Relaxed structures: TaAgCu

In TaAgCu, every Ag atom was replaced by Cd, Au or Hg. Each began in the structure of TaAgCu, and the atoms and the lattice relaxed within its symmetry.

TaCdCu (P4/nmm), relaxed in PBEsol (GPAW):
{"group": "P4/nmm", "origin": 2, "cell": {"a": 2.844, "c": 12.075}, "sites": [["Cd", "2c", 0.25, 0.25, 0.599], ["Cu", "2c", 0.25, 0.25, 0.2466], ["Ta", "2c", 0.25, 0.25, 0.9069]]}

TaAuCu (P4/nmm), relaxed in PBEsol (GPAW):
{"group": "P4/nmm", "origin": 2, "cell": {"a": 2.788, "c": 12.057}, "sites": [["Au", "2c", 0.25, 0.25, 0.593], ["Cu", "2c", 0.25, 0.25, 0.2534], ["Ta", "2c", 0.25, 0.25, 0.9063]]}

TaHgCu (P4/nmm), relaxed in PBEsol (GPAW):
{"group": "P4/nmm", "origin": 2, "cell": {"a": 2.855, "c": 12.374}, "sites": [["Cu", "2c", 0.25, 0.25, 0.2401], ["Hg", "2c", 0.25, 0.25, 0.6046], ["Ta", "2c", 0.25, 0.25, 0.9092]]}

TaHgCu (P4/nmm), held on the lattice of TaAgCu, relaxed in r2SCAN (VASP):
{"group": "P4/nmm", "origin": 2, "cell": {"a": 2.785, "c": 12.176}, "sites": [["Cu", "2c", 0.25, 0.25, 0.2438], ["Hg", "2c", 0.25, 0.25, 0.6018], ["Ta", "2c", 0.25, 0.25, 0.9079]]}

TaHgCu (P4/nmm), held on the lattice of TaAgCu, relaxed in PBEsol (GPAW):
{"group": "P4/nmm", "origin": 2, "cell": {"a": 2.774, "c": 11.996}, "sites": [["Cu", "2c", 0.25, 0.25, 0.245], ["Hg", "2c", 0.25, 0.25, 0.6002], ["Ta", "2c", 0.25, 0.25, 0.9075]]}
